Relaxed structures: BaO8Cl2

One point defect at a time was put into BaO8Cl2: O vacancy (3-fold site); O interstitial; H interstitial. The perfect cell has 44 atoms. Its lattice was held, and the atoms relaxed.

BaO8Cl2 (Fddd), relaxed in HSE06:
{"group": "Fddd", "origin": 2, "cell": {"a": 7.357, "b": 11.753, "c": 14.566}, "sites": [["Ba", "8b", 0.125, 0.125, 0.625], ["Cl", "16f", 0.125, 0.3218, 0.125], ["O", "32h", 0.0294, 0.003, 0.8934], ["O", "32h", 0.089, 0.3543, 0.7028]]}

A neutral O vacancy (3-fold site) in BaO8Cl2 (Fddd), 44-atom cell, relaxed in HSE06:
43
Lattice="-7.3574 0 0 0 -5.8767 -7.2832 0 -5.8767 7.2832" pbc="T T T"
Ba -3.843 -5.876 -7.137
O -5.287 -6.134 -4.752
O -2.149 -5.634 -4.762
O -0.733 -7.307 -3.919
O -6.69 -4.451 -3.914
Ba -1.806 -3.009 -3.713
Cl -1.865 -6.509 -3.629
Cl -5.556 -5.254 -3.62
O -3.001 -7.312 -3.353
O -4.423 -4.439 -3.368
O -5.823 -6.111 -2.489
O -1.594 -5.638 -2.5
O -0.291 -3.153 -1.201
O -4.049 -9.057 -1.098
O -7.189 -8.55 -1.138
O -3.46 -2.657 -1.141
O -1.279 -10.252 -0.408
O -4.844 -4.355 -0.276
O -6.238 -1.492 -0.319
O -2.676 -7.365 -0.214
Cl -0.137 -9.472 -0.068
Cl -0.035 -2.283 -0.068
Cl -3.794 -8.199 0.043
Cl -3.709 -3.544 -0.019
Ba -0.104 -5.87 0.111
O -6.38 -10.313 0.194
O -2.565 -4.348 0.223
O -1.162 -1.446 0.159
O -4.945 -7.421 0.334
O -0.422 -8.663 1.104
O -7.161 -3.139 1.075
O -3.966 -2.688 1.13
O -3.51 -9.085 1.162
O -1.412 -6.209 2.586
O -5.512 -5.654 2.553
O -2.766 -4.368 3.288
O -4.067 -7.243 3.506
Ba -5.461 -2.983 3.644
Cl -5.266 -6.495 3.7
Cl -1.652 -5.208 3.688
O -0.443 -4.389 3.756
O -6.364 -7.36 3.925
O -5.074 -5.61 4.841

A neutral O vacancy (3-fold site) in BaO8Cl2 (Fddd), 44-atom cell, relaxed in PBEsol:
43
Lattice="-7.2833 0 0 0 -5.8032 -7.1864 0 -5.8032 7.1864" pbc="T T T"
Ba -3.775 -5.794 -7.055
O -5.203 -6.089 -4.712
O -2.125 -5.528 -4.724
O -0.684 -7.224 -3.892
O -6.627 -4.382 -3.879
Cl -1.828 -6.422 -3.583
Cl -5.484 -5.196 -3.567
Ba -1.79 -2.965 -3.648
O -2.974 -7.236 -3.292
O -4.34 -4.373 -3.295
O -5.765 -6.071 -2.427
O -1.547 -5.539 -2.439
O -7.083 -8.421 -1.15
O -0.278 -3.168 -1.191
O -3.388 -2.583 -1.159
O -4.011 -8.98 -1.105
O -1.279 -10.138 -0.419
O -4.797 -4.305 -0.298
O -6.127 -1.476 -0.33
O -2.613 -7.257 -0.242
Cl -0.123 -9.352 -0.066
Cl -0.01 -2.273 -0.053
Cl -3.74 -8.099 0.041
Cl -3.651 -3.485 -0.024
Ba -0.087 -5.806 0.107
O -6.286 -10.207 0.218
O -2.497 -4.299 0.235
O -1.147 -1.425 0.184
O -4.901 -7.311 0.348
O -0.418 -8.521 1.114
O -7.048 -3.137 1.108
O -3.92 -2.614 1.135
O -3.441 -8.993 1.176
O -1.44 -6.155 2.518
O -5.54 -5.56 2.482
O -2.829 -4.297 3.223
O -4.066 -7.168 3.434
Cl -5.277 -6.412 3.645
Cl -1.704 -5.149 3.644
Ba -5.423 -2.943 3.589
O -0.485 -4.316 3.746
O -6.387 -7.285 3.89
O -5.07 -5.507 4.793

A neutral O vacancy (3-fold site) in BaO8Cl2 (Fddd), 44-atom cell, relaxed in r2SCAN:
43
Lattice="-7.2878 0 0 0 -5.8413 -7.2032 0 -5.8413 7.2032" pbc="T T T"
Ba -3.746 -5.83 -7.09
O -5.2 -6.104 -4.717
O -2.107 -5.58 -4.728
O -0.679 -7.268 -3.894
O -6.614 -4.409 -3.879
Cl -1.819 -6.468 -3.591
Cl -5.476 -5.221 -3.576
Ba -1.785 -2.969 -3.644
O -2.96 -7.278 -3.309
O -4.335 -4.403 -3.306
O -5.753 -6.089 -2.439
O -1.541 -5.595 -2.449
O -7.08 -8.5 -1.153
O -0.265 -3.173 -1.179
O -3.394 -2.628 -1.159
O -3.998 -9.017 -1.104
O -1.261 -10.202 -0.412
O -4.794 -4.331 -0.285
O -6.132 -1.487 -0.32
O -2.606 -7.308 -0.242
Cl -0.108 -9.419 -0.067
Cl -3.729 -8.144 0.038
Cl -3.65 -3.516 -0.022
Cl -0.004 -2.28 -0.049
Ba -0.069 -5.843 0.1
O -6.281 -10.27 0.211
O -2.502 -4.326 0.232
O -1.139 -1.435 0.174
O -4.885 -7.358 0.339
O -0.397 -8.592 1.105
O -7.056 -3.13 1.112
O -3.911 -2.646 1.128
O -3.435 -9.03 1.169
O -1.481 -6.176 2.525
O -5.574 -5.618 2.491
O -2.861 -4.339 3.247
O -4.119 -7.225 3.443
Ba -5.432 -2.954 3.595
Cl -5.317 -6.462 3.651
Cl -1.738 -5.189 3.654
O -0.528 -4.36 3.761
O -6.429 -7.323 3.896
O -5.108 -5.565 4.792

A neutral O interstitial in BaO8Cl2 (Fddd), 44-atom cell, relaxed in HSE06:
45
Lattice="-7.3574 0 0 0 -5.8767 -7.2832 0 -5.8767 7.2832" pbc="T T T"
Ba -3.731 -5.876 -7.21
O -2.069 -5.62 -4.76
O -5.243 -5.982 -4.729
O -0.679 -7.347 -3.981
O -6.548 -4.274 -3.801
Ba -5.518 -8.753 -3.636
Cl -1.759 -6.487 -3.638
Cl -5.463 -5.157 -3.569
O -2.897 -7.235 -3.253
O -4.285 -4.419 -3.261
O -1.359 -5.612 -2.554
O -5.769 -6.054 -2.468
O -0.454 -3.18 -1.164
O -3.539 -2.701 -1.159
O -3.976 -9.043 -1.106
O -7.088 -8.557 -1.102
O -2.794 -4.839 -0.462
O -1.16 -10.222 -0.251
O -5.065 -4.239 -0.286
Cl -3.728 -3.811 -0.291
O -6.373 -1.53 -0.299
O -2.466 -7.48 -0.224
Cl -0.005 -9.445 0.012
Cl -3.667 -8.196 0.022
Ba -0.024 -5.922 0.012
Cl -0.16 -2.317 -0.028
O -1.282 -1.488 0.243
O -6.243 -10.277 0.261
O -4.742 -7.298 0.268
O -7.281 -3.206 1.092
O -3.478 -9.069 1.168
O -0.237 -8.584 1.164
O -3.357 -3.306 1.178
O -4.163 -2.209 1.494
O -1.621 -6.004 2.48
O -5.717 -5.582 2.493
O -4.359 -7.29 3.373
Ba -1.75 -8.798 3.558
Cl -5.492 -6.47 3.622
O -2.926 -4.398 3.605
Cl -1.793 -5.242 3.71
O -6.648 -7.269 3.833
O -0.624 -4.481 3.969
O -2.004 -6.208 4.772
O -5.253 -5.632 4.777

A neutral O interstitial in BaO8Cl2 (Fddd), 44-atom cell, relaxed in PBEsol:
45
Lattice="-7.2833 0 0 0 -5.8032 -7.1864 0 -5.8032 7.1864" pbc="T T T"
Ba -3.668 -5.79 -7.139
O -5.197 -5.941 -4.711
O -2.071 -5.526 -4.734
O -0.691 -7.3 -3.948
O -6.497 -4.191 -3.779
Ba -5.475 -8.642 -3.597
Cl -1.758 -6.401 -3.592
Cl -5.415 -5.101 -3.537
O -2.917 -7.126 -3.165
O -4.215 -4.369 -3.214
O -1.313 -5.503 -2.517
O -5.739 -6.013 -2.427
O -3.474 -2.636 -1.196
O -3.963 -8.95 -1.118
O -7 -8.416 -1.114
O -0.456 -3.178 -1.144
O -2.771 -4.847 -0.503
O -5.071 -4.179 -0.367
O -1.177 -10.097 -0.266
Cl -3.698 -3.783 -0.339
O -6.253 -1.51 -0.305
O -2.403 -7.395 -0.236
Cl -0.004 -9.318 0.01
Cl -3.631 -8.095 0.022
Ba -0.026 -5.842 0.017
Cl -0.133 -2.293 -0.007
O -6.162 -10.169 0.268
O -4.701 -7.168 0.281
O -1.255 -1.443 0.28
O -7.165 -3.192 1.131
O -3.447 -8.986 1.181
O -0.236 -8.443 1.176
O -3.311 -3.257 1.225
O -4.049 -2.135 1.522
O -1.617 -5.953 2.435
O -5.683 -5.486 2.43
O -4.306 -7.218 3.314
Ba -1.748 -8.692 3.513
Cl -5.447 -6.384 3.576
O -2.912 -4.312 3.588
Cl -1.778 -5.182 3.685
O -6.617 -7.187 3.809
O -0.585 -4.431 3.954
O -5.192 -5.527 4.739
O -2.003 -6.167 4.756

A neutral O interstitial in BaO8Cl2 (Fddd), 44-atom cell, relaxed in r2SCAN:
45
Lattice="-7.2878 0 0 0 -5.8413 -7.2032 0 -5.8413 7.2032" pbc="T T T"
Ba -3.68 -5.837 -7.165
O -5.194 -5.973 -4.708
O -2.074 -5.588 -4.736
O -0.716 -7.361 -3.948
O -6.491 -4.229 -3.793
Ba -5.465 -8.699 -3.602
Cl -1.766 -6.453 -3.596
Cl -5.414 -5.132 -3.544
O -2.925 -7.158 -3.16
O -4.221 -4.4 -3.225
O -1.309 -5.561 -2.533
O -5.736 -6.029 -2.433
O -3.465 -2.671 -1.186
O -3.965 -8.986 -1.109
O -7.012 -8.492 -1.114
O -0.448 -3.18 -1.138
O -2.782 -4.873 -0.523
O -1.186 -10.152 -0.265
O -5.049 -4.184 -0.321
Cl -3.684 -3.805 -0.331
O -6.251 -1.526 -0.309
O -2.413 -7.447 -0.216
Cl -0.01 -9.388 0.004
Cl -3.64 -8.14 0.029
Ba -0.026 -5.878 0.021
Cl -0.125 -2.297 -0.009
O -6.184 -10.245 0.251
O -4.704 -7.213 0.277
O -1.237 -1.443 0.268
O -7.171 -3.184 1.129
O -3.47 -9.025 1.183
O -0.228 -8.523 1.17
O -3.268 -3.315 1.186
O -4.025 -2.183 1.508
O -1.648 -5.954 2.441
O -5.671 -5.539 2.441
O -4.323 -7.271 3.333
Ba -1.76 -8.752 3.521
Cl -5.455 -6.433 3.582
O -2.912 -4.326 3.618
Cl -1.788 -5.201 3.693
O -6.628 -7.224 3.799
O -0.592 -4.463 3.951
O -5.207 -5.587 4.744
O -2.007 -6.184 4.755

A neutral H interstitial in BaO8Cl2 (Fddd), 44-atom cell, spin-polarized, relaxed in HSE06:
45
Lattice="-7.3574 0 0 0 -5.8767 -7.2832 0 -5.8767 7.2832" pbc="T T T"
O -5.398 -6.082 -4.823
O -2.201 -5.634 -4.741
O -0.864 -7.37 -3.9
O -6.778 -4.398 -3.947
Cl -5.646 -5.219 -3.691
Ba -5.62 -8.779 -3.627
Cl -1.935 -6.485 -3.596
O -4.506 -4.421 -3.422
O -3.098 -7.224 -3.25
O -5.923 -6.097 -2.565
O -1.577 -5.609 -2.502
O -3.983 -9.115 -1.155
O -7.153 -8.593 -1.16
O -0.205 -3.207 -1.171
O -3.374 -2.794 -1.243
O -4.78 -4.574 -0.504
O -1.193 -10.274 -0.293
O -2.58 -7.45 -0.267
O -6.132 -1.58 -0.267
Cl -3.646 -3.753 -0.16
Cl -0.053 -9.471 -0.03
Cl -3.72 -8.255 -0.017
Ba -7.329 -5.927 -0.032
Cl -7.294 -2.363 -0.028
Ba -3.713 -0.054 0.006
O -2.473 -4.562 0.075
O -6.276 -10.284 0.22
O -4.857 -7.446 0.248
O -1.057 -1.534 0.244
O -3.468 -9.13 1.116
O -0.306 -8.604 1.106
O -7.054 -3.25 1.101
O -3.852 -2.321 1.586
H -3.039 -2.676 1.972
O -1.545 -6.13 2.477
O -5.764 -5.619 2.467
O -4.36 -7.3 3.318
O -2.917 -4.412 3.305
Ba -1.867 -8.816 3.585
Cl -5.496 -6.493 3.596
Cl -1.812 -5.259 3.605
O -6.629 -7.303 3.865
O -0.664 -4.476 3.898
O -2.126 -6.114 4.729
O -5.224 -5.63 4.731

A neutral H interstitial in BaO8Cl2 (Fddd), 44-atom cell, spin-polarized, relaxed in PBEsol:
45
Lattice="-7.2833 0 0 0 -5.8032 -7.1864 0 -5.8032 7.1864" pbc="T T T"
O -5.339 -6.034 -4.791
O -2.195 -5.53 -4.703
O -0.856 -7.301 -3.856
O -6.738 -4.325 -3.919
Ba -5.532 -8.668 -3.593
Cl -5.596 -5.157 -3.648
Cl -1.927 -6.393 -3.542
O -4.445 -4.35 -3.364
O -3.109 -7.126 -3.174
O -5.887 -6.051 -2.512
O -1.554 -5.5 -2.44
O -3.34 -2.727 -1.255
O -3.944 -9.03 -1.165
O -7.058 -8.456 -1.171
O -0.236 -3.204 -1.182
O -4.774 -4.546 -0.548
O -1.194 -10.158 -0.306
O -2.52 -7.34 -0.281
O -6.043 -1.567 -0.291
Cl -3.639 -3.703 -0.167
Cl -0.042 -9.348 -0.03
Cl -3.672 -8.155 -0.018
Ba -7.267 -5.861 -0.03
Cl -7.226 -2.344 -0.032
Ba -3.659 -0.065 0.022
O -2.454 -4.509 0.121
O -6.181 -10.17 0.235
O -4.819 -7.335 0.262
O -1.064 -1.492 0.255
O -3.409 -9.042 1.129
O -0.305 -8.464 1.117
O -6.98 -3.245 1.111
O -3.808 -2.271 1.579
H -2.99 -2.655 1.966
O -1.515 -6.076 2.421
O -5.719 -5.519 2.406
O -4.294 -7.225 3.249
O -2.9 -4.33 3.253
Ba -1.844 -8.699 3.529
Cl -5.438 -6.407 3.547
Cl -1.787 -5.194 3.566
O -6.583 -7.225 3.835
O -0.626 -4.411 3.879
O -2.119 -6.068 4.694
O -5.15 -5.531 4.692

A neutral H interstitial in BaO8Cl2 (Fddd), 44-atom cell, spin-polarized, relaxed in r2SCAN:
45
Lattice="-7.2878 0 0 0 -5.8413 -7.2032 0 -5.8413 7.2032" pbc="T T T"
O -5.341 -6.064 -4.804
O -2.189 -5.593 -4.705
O -6.731 -4.362 -3.938
O -0.871 -7.358 -3.849
Cl -5.596 -5.191 -3.667
Ba -5.538 -8.729 -3.591
Cl -1.932 -6.444 -3.544
O -4.449 -4.387 -3.387
O -3.113 -7.162 -3.174
O -5.886 -6.074 -2.533
O -1.553 -5.554 -2.451
O -3.348 -2.761 -1.252
O -3.94 -9.065 -1.161
O -7.07 -8.531 -1.17
O -0.226 -3.207 -1.179
O -4.761 -4.581 -0.551
O -1.193 -10.22 -0.304
O -2.531 -7.383 -0.27
O -6.036 -1.59 -0.289
Cl -3.647 -3.726 -0.165
Cl -0.044 -9.415 -0.033
Cl -3.676 -8.198 -0.015
Ba -7.279 -5.896 -0.03
Cl -7.221 -2.354 -0.034
Ba -3.655 -0.055 0
O -2.46 -4.514 0.131
O -6.192 -10.236 0.224
O -1.044 -1.497 0.246
O -4.823 -7.386 0.258
O -3.418 -9.079 1.126
O -0.3 -8.54 1.111
O -6.985 -3.246 1.108
O -3.768 -2.279 1.591
H -2.95 -2.66 1.946
O -1.538 -6.1 2.435
O -5.724 -5.574 2.42
O -4.311 -7.27 3.266
O -2.914 -4.372 3.284
Ba -1.849 -8.762 3.543
Cl -5.451 -6.456 3.556
Cl -1.801 -5.229 3.58
O -6.594 -7.271 3.834
O -0.643 -4.448 3.883
O -2.118 -6.1 4.706
O -5.172 -5.589 4.7
